Relaxed structures: Ta2VO6

One point defect at a time was put into Ta2VO6: V vacancy; Ta-on-V antisite; V-on-Ta antisite. The perfect cell has 36 atoms. Its lattice was held, and the atoms relaxed.

Ta2VO6 (P42/mnm), spin-polarized, relaxed in PBE (VASP):
{"group": "P4_2/mnm", "cell": {"a": 4.816, "c": 9.111}, "sites": [["O", "4f", 0.1907, 0.8093, 0.5], ["O", "8j", 0.2034, 0.7966, 0.1725], ["Ta", "4e", 0, 0, 0.3298], ["V", "2a", 0, 0, 0]]}

A neutral V vacancy in Ta2VO6 (P42/mnm), 36-atom cell, spin-polarized, relaxed in PBE (VASP):
{"group": "Immm", "cell": {"a": 6.811, "b": 6.811, "c": 18.223}, "sites": [["O", "4g", 0, 0.3147, 0], ["O", "4h", 0, 0.308, 0.5], ["O", "8l", 0, 0.2966, 0.3339], ["O", "8l", 0, 0.2992, 0.1659], ["O", "8m", 0.1941, 0, 0.2516], ["O", "8m", 0.2005, 0, 0.4146], ["O", "8m", 0.2135, 0, 0.0938], ["Ta", "4i", 0, 0, 0.1592], ["Ta", "4i", 0, 0, 0.3323], ["Ta", "4j", 0, 0.5, 0.0813], ["Ta", "4j", 0, 0.5, 0.4147], ["V", "2c", 0, 0, 0.5], ["V", "4j", 0, 0.5, 0.2496]]}

A neutral Ta-on-V antisite in Ta2VO6 (P42/mnm), 36-atom cell, spin-polarized, relaxed in PBE (VASP):
{"group": "Immm", "cell": {"a": 6.811, "b": 6.811, "c": 18.223}, "sites": [["O", "4g", 0, 0.3003, 0], ["O", "4h", 0, 0.3095, 0.5], ["O", "8l", 0, 0.2943, 0.1637], ["O", "8l", 0, 0.2975, 0.3358], ["O", "8m", 0.1968, 0, 0.2516], ["O", "8m", 0.2026, 0, 0.083], ["O", "8m", 0.2049, 0, 0.415], ["Ta", "2a", 0, 0, 0], ["Ta", "4i", 0, 0, 0.1693], ["Ta", "4i", 0, 0, 0.3348], ["Ta", "4j", 0, 0.5, 0.0873], ["Ta", "4j", 0, 0.5, 0.4146], ["V", "2c", 0, 0, 0.5], ["V", "4j", 0, 0.5, 0.2489]]}

A neutral V-on-Ta antisite in Ta2VO6 (P42/mnm), 36-atom cell, spin-polarized, relaxed in PBE (VASP):
36
Lattice="-4.816 4.816 0 -4.816 -4.816 0 4.816 0 9.1113" pbc="T T T"
O -3.328 -3.328 0.009
O -6.274 -1.458 0.015
O -1.488 -1.488 0.009
O -3.358 1.458 0.015
Ta -2.408 2.408 1.418
Ta -2.408 -2.408 1.564
O -3.841 -0.975 1.559
O -5.792 0.975 1.559
O -0.965 0.965 1.57
O -3.851 3.851 1.57
O -3.368 -3.368 3.02
O -6.253 -1.437 2.968
O -1.448 -1.448 3.02
Ta 0 0 3.003
O -3.379 1.437 2.968
Ta -4.816 0 3.055
O 0.923 -0.923 4.544
O -0.923 0.923 4.544
V -2.408 2.408 4.523
O -3.893 -0.923 4.552
O -5.739 0.923 4.552
V -2.408 -2.408 4.7
O -1.42 -1.42 6.082
Ta 0 0 6.114
O -3.375 1.441 6.11
O 1.42 1.42 6.082
O -1.441 3.375 6.11
Ta -4.816 0 6.187
O -0.97 -3.846 7.546
V -2.408 -2.408 7.525
O -3.846 -0.97 7.546
Ta -2.408 2.408 7.548
O 0.977 -0.977 7.559
O -0.977 0.977 7.559
V -4.816 0 9.079
V 0 0 9.109
